Computed properties of YFeAl4 (Pmma)

The starting structure is a calculated one from the Alexandria database (agm002196198).

r2SCAN: meta-GGA DFT (VASP), gave the structure
HSE06: hybrid DFT (VASP), at the r2SCAN geometry
PBEsol: plane-wave DFT (VASP), relaxed for itself
PET-OMat-S: machine-learned potential, relaxed for itself

Computing times, on virtual CPUs of a shared Intel Xeon server
Method | k-points | One run
r2SCAN (VASP) | 4×7×5 | not given
r2SCAN (GPAW) | 4×7×5 | 8.4 min on 8 CPUs
PBEsol (VASP) | 4×7×5 | not given
mBEEF (VASP) | 4×7×5 | not given
r2SCAN+rVV10 (VASP) | 4×7×5 | not given
HSE06 (VASP) | 4×8×6 | not given
PET-OMat-S | n/a | under 1 s on 1 CPU
PBEsol+DMFT (w2dynamics) | 10×6×4 | not given
One run is the wall time to compute the 12-atom cell from scratch, at fixed geometry with those k-points, plus any analysis of its bands, orbitals and charges, which differs between methods. HSE06 (VASP) takes its exact exchange from every second k-point along each axis. DMFT's k-points and times are for primitive cells, which can have fewer atoms, and one run covers its bands and all the iterations of its loop.

The properties listed below are for a state with no moment on Fe. HSE06 tends to make a metal's bands too wide and its moments too large, so a GGA is often nearer to measurement. The density of states is a broadened average over interpolated bands, and can be 20% or more from the value at the Fermi level itself.

Orthorhombic, Pmma (No. 51), with a = 7.594 Å, b = 3.996 Å, c = 6.703 Å
Al 2a (0, 0, 0), 2f (1/4, 1/2, 0.040), 4j (0.070, 1/2, 0.696)
Fe 2e (3/4, 0, 0.192)
Y 2e (1/4, 0, 0.383)

Method | Formation energy (eV/atom) | Volume per atom (Å³) | Bulk modulus (GPa) | Density of states within 0.4 eV of E_F (states/eV per atom)
r2SCAN | −0.407 | 16.95 | n/a | 0.48
HSE06 | n/a | n/a | n/a | 0.33
PBEsol | −0.471 | 16.78 | n/a | 0.51
PET-OMat-S | −0.449 | 17.22 | 93 | n/a

It has no band gap in r2SCAN, and the states at the Fermi level are mainly Fe d. It has none in HSE06 either. Dynamical mean-field theory (PBEsol+DMFT in w2dynamics; U = 6.6 eV and J = 0.82 eV on Fe d) describes the paramagnet at 600 K. Such results depend on U and J. The paramagnet is a Fermi liquid. It has a mass enhancement of 1.2 and no large unscreened d moment.

At 0 K, PET-OMat-S finds no imaginary vibration in a supercell of 48 atoms.